Crystal record: BiPCl (Cm)

BiPCl was derived from BiAsCl (Cm; itself made from BiS2 by substitution) by replacing As by P.

Method
Our DFT code relaxed the cell in PBE+D3(BJ), with our DFT code's soft PAW datasets, plane waves to 420 eV, Gaussian smearing of 0.02 eV. That geometry also served for the hybrid HSE06@PBE (GPAW). A copy was also relaxed with r2SCAN+rVV10 (our DFT code).

Computing times, on virtual CPUs of a shared Intel Xeon (Granite Rapids) server
Method | k-points | One run
PBE+D3(BJ) (our DFT code) | 6×6×6 | 3.3 min on 2 CPUs
r2SCAN+rVV10 (our DFT code) | 6×6×6 | 1.9 min on 4 CPUs
HSE06@PBE (GPAW) | 3×3×3 | not given
One run is the wall time to compute the 12-atom cell from scratch, at fixed geometry with those k-points, plus any analysis of its bands, orbitals and charges, which differs between methods.

A machine-learned potential finds that this structure, once disturbed, distorts and gains at least 69 meV per atom. Spin-orbit coupling is left out of the properties listed below, though the crystal holds Bi. The formation energy's elemental references include orthorhombic P.

Structure
{"space_group": "Cm (No. 8)", "abc_angstrom": [17.405, 3.876, 11.812], "angles": [90, 130.67, 90], "sites": [["Cl", "2a", 0.3459, 0, 0.6557], ["Cl", "2a", 0.9408, 0, 0.9672], ["Cl", "2a", 0.2301, 0, 0.8373], ["Cl", "2a", 0.6441, 0, 0.3324], ["P", "2a", 0.7826, 0, 0.1515], ["P", "2a", 0.024, 0, 0.4354], ["P", "2a", 0.0915, 0, 0.0482], ["P", "2a", 0.971, 0, 0.5615], ["Bi", "2a", 0.3262, 0, 0.4096], ["Bi", "2a", 0.3841, 0, 0.1386], ["Bi", "2a", 0.5901, 0, 0.887], ["Bi", "2a", 0.6695, 0, 0.5755]]}

Properties
Property | Method and value
Band gap (eV) | PBE+D3(BJ) gives 0.12, HSE06@PBE gives 0.35, r2SCAN+rVV10 gives 0.31
Formation energy (eV/atom) | PBE+D3(BJ) gives −0.354, r2SCAN+rVV10 gives −0.400
Volume per atom (Å³) | PBE+D3(BJ) gives 25.18, r2SCAN+rVV10 gives 26.18